Relaxed structures: Sc8Si3Te4Se

One point defect at a time was put into Sc8Si3Te4Se: Te-on-Si antisite; Sc vacancy (next to 1 Se, 2 Si and 3 Te). The perfect cell has 32 atoms. Its lattice was held, and the atoms relaxed.

Sc8Si3Te4Se (R-3m), relaxed in r2SCAN:
{"group": "R-3m", "cell": {"a": 7.985, "c": 20.035}, "sites": [["Sc", "6c", 0, 0, 0.239], ["Sc", "18h", 0.01, 0.505, 0.7614], ["Se", "3b", 0, 0, 0.5], ["Si", "9d", 0, 0.5, 0.5], ["Te", "3a", 0, 0, 0], ["Te", "9e", 0, 0.5, 0]]}

Sc8Si3Te4Se (R-3m), relaxed in PBEsol:
{"group": "R-3m", "cell": {"a": 7.867, "c": 19.795}, "sites": [["Sc", "6c", 0, 0, 0.2396], ["Sc", "18h", 0.0081, 0.5041, 0.7609], ["Se", "3b", 0, 0, 0.5], ["Si", "9d", 0, 0.5, 0.5], ["Te", "3a", 0, 0, 0], ["Te", "9e", 0, 0.5, 0]]}

A neutral Te-on-Si antisite in Sc8Si3Te4Se (R-3m), 32-atom cell, relaxed in r2SCAN:
{"group": "C2/m", "cell": {"a": 13.83, "b": 7.985, "c": 14.13, "beta": 109.04}, "sites": [["Sc", "4i", 0.1293, 0, 0.8932], ["Sc", "4i", 0.1355, 0, 0.3922], ["Sc", "4i", 0.1361, 0.5, 0.8929], ["Sc", "4i", 0.1407, 0.5, 0.388], ["Sc", "8j", 0.1205, 0.2397, 0.1064], ["Sc", "8j", 0.1312, 0.2383, 0.6132], ["Se", "2b", 0, 0.5, 0], ["Se", "2c", 0, 0, 0.5], ["Si", "2a", 0, 0, 0], ["Si", "4e", 0.25, 0.25, 0], ["Si", "4f", 0.25, 0.25, 0.5], ["Te", "2d", 0, 0.5, 0.5], ["Te", "4i", 0.2468, 0.5, 0.2419], ["Te", "4i", 0.2491, 0.5, 0.7491], ["Te", "8j", 0.0002, 0.2509, 0.7489]]}

A neutral Te-on-Si antisite in Sc8Si3Te4Se (R-3m), 32-atom cell, relaxed in PBEsol:
{"group": "C2/m", "cell": {"a": 13.627, "b": 7.867, "c": 13.956, "beta": 108.99}, "sites": [["Sc", "4i", 0.129, 0, 0.8924], ["Sc", "4i", 0.1343, 0, 0.3913], ["Sc", "4i", 0.1349, 0.5, 0.8922], ["Sc", "4i", 0.1398, 0.5, 0.387], ["Sc", "8j", 0.1203, 0.241, 0.1071], ["Sc", "8j", 0.1301, 0.2378, 0.6136], ["Se", "2b", 0, 0.5, 0], ["Se", "2c", 0, 0, 0.5], ["Si", "2a", 0, 0, 0], ["Si", "4e", 0.25, 0.25, 0], ["Si", "4f", 0.25, 0.25, 0.5], ["Te", "2d", 0, 0.5, 0.5], ["Te", "4i", 0.2467, 0.5, 0.2411], ["Te", "4i", 0.2489, 0.5, 0.7491], ["Te", "8j", 0.0002, 0.251, 0.7491]]}

A neutral Sc vacancy (next to 1 Se, 2 Si and 3 Te) in Sc8Si3Te4Se (R-3m), 32-atom cell, relaxed in r2SCAN:
31
Lattice="-7.9847 0 0 -3.9924 -6.915 0 0 4.61 13.3569" pbc="T T T"
Te -5.99 -3.445 0.007
Te -7.971 -0.008 -0.001
Te -4.004 -0.005 0.007
Sc -3.986 -4.681 1.896
Sc -7.984 -4.61 1.884
Sc -6.046 -1.119 1.909
Sc -1.931 -1.122 1.896
Si -7.979 -2.309 3.349
Se -3.987 -2.308 3.345
Si -5.982 1.15 3.349
Si -1.992 1.15 3.335
Sc -6.04 -3.516 4.832
Sc -7.993 0.005 4.833
Sc -3.967 0.074 4.832
Sc -9.911 -3.498 4.888
Te -3.993 -4.611 6.661
Te -5.988 -1.153 6.668
Te -1.996 -1.152 6.661
Te -3.939 2.274 6.717
Sc -7.987 -2.352 8.55
Sc -4.014 -2.293 8.544
Sc -5.949 1.178 8.55
Si -9.987 -3.454 10.006
Si -6.002 -3.447 9.994
Se -7.96 -0.014 10.033
Si -4.008 0.007 9.994
Sc -10.065 -1.139 11.398
Sc -3.977 2.296 11.445
Sc -8.039 2.37 11.398
Sc -5.95 -1.175 11.45
Te -1.997 1.153 13.354

A neutral Sc vacancy (next to 1 Se, 2 Si and 3 Te) in Sc8Si3Te4Se (R-3m), 32-atom cell, relaxed in PBEsol:
31
Lattice="-7.8673 0 0 -3.9337 -6.8133 0 0 4.5422 13.1966" pbc="T T T"
Te -1.967 -3.406 -0.001
Sc -3.93 -4.598 1.867
Sc -7.868 -4.542 1.855
Sc -5.947 -1.109 1.881
Sc -1.917 -1.111 1.867
Si -7.869 -2.276 3.314
Se -3.925 -2.276 3.315
Si -5.897 1.14 3.314
Si -1.965 1.134 3.297
Sc -5.946 -3.451 4.78
Sc -9.775 -3.441 4.849
Sc -7.873 0.003 4.782
Sc -3.918 0.062 4.78
Te -5.901 -1.135 6.591
Te -1.972 -1.103 6.604
Te -0.031 2.259 6.604
Te -3.861 2.229 6.661
Sc -7.883 -2.301 8.426
Sc -3.944 -2.265 8.419
Sc -5.883 1.164 8.426
Si -3.909 0.032 9.839
Si -1.982 3.369 9.839
Si -9.838 -3.405 9.887
Se -7.855 -0.007 9.897
Sc -5.852 -1.163 11.293
Sc -9.894 -1.128 11.287
Sc -7.904 2.32 11.287
Sc -3.93 2.269 11.34
Te -7.87 -2.268 13.191
Te -5.904 1.137 13.191
Te -7.857 4.536 13.193
